Relaxed structures: Si3C2Ge

Films of Si3C2Ge with (100) faces were cut to different thicknesses. Each has the bulk's composition, and bare surfaces. Indices refer to the conventional cell of the ordered crystal (Imm2). The in-plane lattice was held at the bulk's, and all atoms relaxed.

Si3C2Ge (Imm2), relaxed in PBEsol (GPAW):
{"group": "Imm2", "cell": {"a": 3.201, "b": 10.163, "c": 4.831}, "sites": [["C", "4d", 0, 0.3251, 0.9962], ["Ge", "2a", 0, 0, 0.9858], ["Si", "2b", 0, 0.5, 0.8398], ["Si", "4d", 0, 0.1921, 0.716]]}

The (100) surface of Si3C2Ge (Imm2), 4.8 Å film, relaxed in PBEsol (GPAW):
18
Lattice="4.8311 0 0 0 10.1624 0 0 0 16.2053" pbc="T T F"
Ge 2.565 5.081 5.859
C 2.256 1.699 6.549
C 2.256 8.463 6.549
Si 1.644 0 6.636
Si 1.307 3.244 6.783
Si 1.307 6.918 6.783
Ge 4.639 0 8.103
Si 3.347 1.972 8.103
C 4.698 3.373 8.103
Si 3.705 5.081 8.103
C 4.698 6.789 8.103
Si 3.347 8.19 8.103
Si 1.307 3.244 9.423
Si 1.307 6.918 9.423
Si 1.644 0 9.569
C 2.256 1.699 9.656
C 2.256 8.463 9.656
Ge 2.565 5.081 10.347

The (100) surface of Si3C2Ge (Imm2), 6.4 Å film, relaxed in PBEsol (GPAW):
24
Lattice="4.8311 0 0 0 10.1624 0 0 0 17.8079" pbc="T T F"
Ge 2.523 5.081 5.894
Si 1.616 0 6.628
C 2.27 1.687 6.628
C 2.27 8.475 6.628
Si 1.32 3.208 6.834
Si 1.32 6.954 6.834
Si 3.886 5.081 7.981
Ge 4.69 0 8.059
Si 3.423 1.945 8.06
C 4.746 3.347 8.072
C 4.746 6.816 8.072
Si 3.423 8.218 8.06
C 2.33 1.734 9.736
Si 1.008 3.136 9.748
Ge 2.274 5.081 9.749
Si 1.008 7.026 9.748
C 2.33 8.428 9.736
Si 1.471 0 9.827
Si 3.736 1.873 10.974
Si 3.736 8.29 10.974
C 4.685 3.394 11.179
Si 4.031 5.081 11.18
C 4.685 6.768 11.179
Ge 0.108 0 11.914

The (100) surface of Si3C2Ge (Imm2), 8.0 Å film, relaxed in PBEsol (GPAW):
30
Lattice="4.8311 0 0 0 10.1624 0 0 0 19.4106" pbc="T T F"
Ge 2.488 5.081 5.738
C 2.296 1.697 6.62
C 2.296 8.465 6.62
Si 1.67 0 6.685
Si 1.342 3.22 6.799
Si 1.342 6.942 6.799
Si 3.826 5.081 7.861
Ge 4.676 0 8.053
Si 3.43 1.971 8.084
C 4.753 3.372 8.067
C 4.753 6.79 8.067
Si 3.43 8.192 8.084
Si 1.615 0 9.705
C 2.368 1.805 9.705
Si 0.988 3.198 9.705
Ge 2.403 5.081 9.705
Si 0.988 6.964 9.705
C 2.368 8.357 9.705
Si 3.43 1.971 11.327
C 4.753 3.372 11.344
C 4.753 6.79 11.344
Si 3.43 8.192 11.327
Ge 4.676 0 11.358
Si 3.826 5.081 11.55
Si 1.342 3.22 12.612
Si 1.342 6.942 12.612
Si 1.67 0 12.725
C 2.296 1.697 12.791
C 2.296 8.465 12.791
Ge 2.488 5.081 13.672

The (100) surface of Si3C2Ge (Imm2), 9.6 Å film, relaxed in PBEsol (GPAW):
36
Lattice="4.8311 0 0 0 10.1624 0 0 0 21.0132" pbc="T T F"
Ge 2.521 5.081 5.788
C 2.297 1.701 6.625
C 2.297 8.461 6.625
Si 1.656 0 6.655
Si 1.361 3.224 6.824
Si 1.361 6.938 6.824
Si 3.852 5.081 7.891
Ge 4.647 0 7.975
Si 3.438 1.987 8.082
C 4.771 3.375 8.086
C 4.771 6.787 8.086
Si 3.438 8.176 8.082
Si 1.593 0 9.58
C 2.356 1.779 9.708
Si 1.003 3.166 9.723
Ge 2.38 5.081 9.72
Si 1.003 6.996 9.723
C 2.356 8.383 9.708
Ge 4.796 0 11.293
Si 3.419 1.915 11.29
C 4.771 3.302 11.305
C 4.771 6.861 11.305
Si 3.419 8.247 11.29
Si 4.009 5.081 11.433
C 2.356 1.706 12.927
Si 1.023 3.095 12.932
Si 1.023 7.068 12.932
C 2.356 8.456 12.927
Ge 2.232 5.081 13.038
Si 1.437 0 13.122
Si 3.777 1.857 14.189
Si 3.777 8.306 14.189
C 4.712 3.38 14.388
Si 4.072 5.081 14.358
C 4.712 6.782 14.388
Ge 0.106 0 15.226
